Relaxed structures: Ca2VO4

Films of Ca2VO4 with (010) faces were cut to different thicknesses. Each has the bulk's composition, and bare surfaces. Indices refer to the conventional cell of the ordered crystal (Pbam). The in-plane lattice was held at the bulk's, and all atoms relaxed.

Ca2VO4 (Pbam), spin-polarized, relaxed in HSE06:
{"group": "Pbam", "cell": {"a": 5.65, "b": 9.237, "c": 3.176}, "sites": [["Ca", "4g", 0.0808, 0.3202, 0], ["O", "4g", 0.2164, 0.0494, 0], ["O", "4h", 0.1213, 0.8162, 0.5], ["V", "2b", 0, 0, 0.5]]}

Ca2VO4 (Pbam), spin-polarized, relaxed in PBEsol:
{"group": "Pbam", "cell": {"a": 5.623, "b": 9.151, "c": 3.176}, "sites": [["Ca", "4g", 0.0819, 0.3204, 0], ["O", "4g", 0.2166, 0.0497, 0], ["O", "4h", 0.1223, 0.8135, 0.5], ["V", "2b", 0, 0, 0.5]]}

Ca2VO4 (Pbam), spin-polarized, relaxed in r2SCAN:
{"group": "Pbam", "cell": {"a": 5.655, "b": 9.219, "c": 3.188}, "sites": [["Ca", "4g", 0.081, 0.3203, 0], ["O", "4g", 0.2171, 0.0499, 0], ["O", "4h", 0.122, 0.8149, 0.5], ["V", "2b", 0, 0, 0.5]]}

Ca2VO4 (Pbam), spin-polarized, relaxed in r2SCAN+D3(BJ)-ATM:
{"group": "Pbam", "cell": {"a": 5.639, "b": 9.192, "c": 3.178}, "sites": [["Ca", "4g", 0.0807, 0.3205, 0], ["O", "4g", 0.2173, 0.05, 0], ["O", "4h", 0.1224, 0.8146, 0.5], ["V", "2b", 0, 0, 0.5]]}

The (010) surface of Ca2VO4 (Pbam), 4.6 Å film, spin-polarized, relaxed in HSE06:
7
Lattice="3.1761 0 0 0 5.6505 0 0 0 16.4124" pbc="T T F"
O 1.588 3.669 6.585
Ca 0 5.095 6.724
O 0 1.556 7.707
V 1.588 2.825 8.206
O 0 4.095 8.705
Ca 0 0.556 9.688
O 1.588 1.981 9.828

The (010) surface of Ca2VO4 (Pbam), 4.6 Å film, spin-polarized, relaxed in PBEsol:
7
Lattice="3.1761 0 0 0 5.6227 0 0 0 16.4124" pbc="T T F"
O 1.588 3.651 6.571
Ca 0 5.066 6.731
O 0 1.547 7.715
V 1.588 2.811 8.206
O 0 4.076 8.697
Ca 0 0.556 9.681
O 1.588 1.971 9.842

The (010) surface of Ca2VO4 (Pbam), 4.6 Å film, spin-polarized, relaxed in r2SCAN:
7
Lattice="3.1876 0 0 0 5.6554 0 0 0 16.4124" pbc="T T F"
O 1.594 3.672 6.572
Ca 0 5.102 6.719
O 0 1.552 7.709
V 1.594 2.828 8.206
O 0 4.103 8.704
Ca 0 0.553 9.693
O 1.594 1.983 9.841

The (010) surface of Ca2VO4 (Pbam), 4.6 Å film, spin-polarized, relaxed in r2SCAN+D3(BJ)-ATM:
7
Lattice="3.1786 0 0 0 5.6393 0 0 0 16.4124" pbc="T T F"
O 1.589 3.659 6.569
Ca 0 5.092 6.717
O 0 1.546 7.71
V 1.589 2.82 8.206
O 0 4.093 8.702
Ca 0 0.548 9.695
O 1.589 1.981 9.843

The (010) surface of Ca2VO4 (Pbam), 9.2 Å film, spin-polarized, relaxed in HSE06:
14
Lattice="3.1761 0 0 0 5.6505 0 0 0 20.9876" pbc="T T F"
O 1.588 3.685 6.543
Ca 0 5.123 6.789
O 0 1.545 7.705
V 1.588 2.773 8.091
O 0 4.025 8.678
O 1.588 2.143 9.837
Ca 0 0.483 9.946
Ca 0 3.308 11.041
O 1.588 4.968 11.151
O 0 1.2 12.309
V 1.588 5.599 12.897
O 0 4.37 13.283
Ca 0 2.297 14.198
O 1.588 0.86 14.445

The (010) surface of Ca2VO4 (Pbam), 9.2 Å film, spin-polarized, relaxed in PBEsol:
14
Lattice="3.1761 0 0 0 5.6227 0 0 0 20.9876" pbc="T T F"
O 1.588 3.673 6.548
Ca 0 5.095 6.818
O 0 1.535 7.74
V 1.588 2.752 8.103
O 0 4.005 8.695
Ca 0 0.486 9.949
O 1.588 2.133 9.864
Ca 0 3.297 11.038
O 1.588 4.945 11.123
O 0 1.194 12.292
V 1.588 5.563 12.884
O 0 4.346 13.248
Ca 0 2.284 14.17
O 1.588 0.861 14.44

The (010) surface of Ca2VO4 (Pbam), 9.2 Å film, spin-polarized, relaxed in r2SCAN:
14
Lattice="3.1876 0 0 0 5.6554 0 0 0 20.9876" pbc="T T F"
O 1.594 3.689 6.533
Ca 0 5.128 6.787
O 0 1.542 7.713
V 1.594 2.773 8.093
O 0 4.035 8.684
O 1.594 2.145 9.849
Ca 0 0.483 9.942
Ca 0 3.311 11.046
O 1.594 4.972 11.138
O 0 1.208 12.303
V 1.594 5.601 12.894
O 0 4.369 13.274
Ca 0 2.3 14.2
O 1.594 0.861 14.455

The (010) surface of Ca2VO4 (Pbam), 9.2 Å film, spin-polarized, relaxed in r2SCAN+D3(BJ)-ATM:
14
Lattice="3.1786 0 0 0 5.6393 0 0 0 20.9876" pbc="T T F"
O 1.589 3.676 6.534
Ca 0 5.116 6.789
O 0 1.536 7.719
V 1.589 2.767 8.099
O 0 4.027 8.687
Ca 0 0.478 9.939
O 1.589 2.137 9.853
Ca 0 3.298 11.049
O 1.589 4.957 11.135
O 0 1.207 12.301
V 1.589 5.586 12.889
O 0 4.356 13.269
Ca 0 2.297 14.199
O 1.589 0.856 14.453

The (010) surface of Ca2VO4 (Pbam), 13.7 Å film, spin-polarized, relaxed in HSE06:
21
Lattice="3.1761 0 0 0 5.6505 0 0 0 25.5628" pbc="T T F"
O 1.588 3.666 6.524
Ca 0 5.104 6.758
O 0 1.526 7.693
V 1.588 2.768 8.083
O 0 4.01 8.653
O 1.588 2.134 9.829
Ca 0 0.471 9.884
Ca 0 3.275 11.09
O 1.588 4.955 11.093
O 0 1.218 12.312
V 1.588 0 12.781
O 0 4.432 13.251
O 1.588 0.695 14.47
Ca 0 2.375 14.473
O 1.588 3.517 15.733
Ca 0 5.18 15.679
O 0 1.64 16.91
V 1.588 2.883 17.48
O 0 4.125 17.87
Ca 0 0.547 18.805
O 1.588 1.984 19.039

The (010) surface of Ca2VO4 (Pbam), 13.7 Å film, spin-polarized, relaxed in PBEsol:
21
Lattice="3.1761 0 0 0 5.6227 0 0 0 25.5628" pbc="T T F"
O 1.588 3.654 6.549
Ca 0 5.076 6.809
O 0 1.517 7.747
V 1.588 2.747 8.116
O 0 3.99 8.691
Ca 0 0.475 9.91
O 1.588 2.123 9.878
Ca 0 3.265 11.109
O 1.588 4.927 11.083
O 0 1.215 12.316
V 1.588 0 12.781
O 0 4.408 13.247
O 1.588 0.696 14.479
Ca 0 2.358 14.454
O 1.588 3.499 15.685
Ca 0 5.148 15.653
O 0 1.633 16.872
V 1.588 2.875 17.446
O 0 4.106 17.816
Ca 0 0.547 18.754
O 1.588 1.969 19.013

The (010) surface of Ca2VO4 (Pbam), 13.7 Å film, spin-polarized, relaxed in r2SCAN:
21
Lattice="3.1876 0 0 0 5.6554 0 0 0 25.5628" pbc="T T F"
O 1.594 3.671 6.517
Ca 0 5.11 6.761
O 0 1.524 7.704
V 1.594 2.768 8.089
O 0 4.021 8.663
O 1.594 2.135 9.846
Ca 0 0.471 9.887
Ca 0 3.28 11.096
O 1.594 4.957 11.083
O 0 1.224 12.31
V 1.594 0 12.781
O 0 4.431 13.253
O 1.594 0.698 14.48
Ca 0 2.375 14.467
O 1.594 3.52 15.717
Ca 0 5.184 15.676
O 0 1.635 16.9
V 1.594 2.887 17.474
O 0 4.131 17.859
Ca 0 0.546 18.802
O 1.594 1.985 19.046

The (010) surface of Ca2VO4 (Pbam), 13.7 Å film, spin-polarized, relaxed in r2SCAN+D3(BJ)-ATM:
21
Lattice="3.1786 0 0 0 5.6393 0 0 0 25.5628" pbc="T T F"
O 1.589 3.659 6.525
Ca 0 5.1 6.769
O 0 1.52 7.715
V 1.589 2.763 8.1
O 0 4.013 8.672
Ca 0 0.468 9.891
O 1.589 2.129 9.855
Ca 0 3.269 11.103
O 1.589 4.941 11.085
O 0 1.223 12.311
V 1.589 0 12.781
O 0 4.417 13.252
O 1.589 0.698 14.478
Ca 0 2.371 14.46
O 1.589 3.511 15.708
Ca 0 5.171 15.672
O 0 1.627 16.891
V 1.589 2.877 17.463
O 0 4.119 17.847
Ca 0 0.54 18.794
O 1.589 1.98 19.038
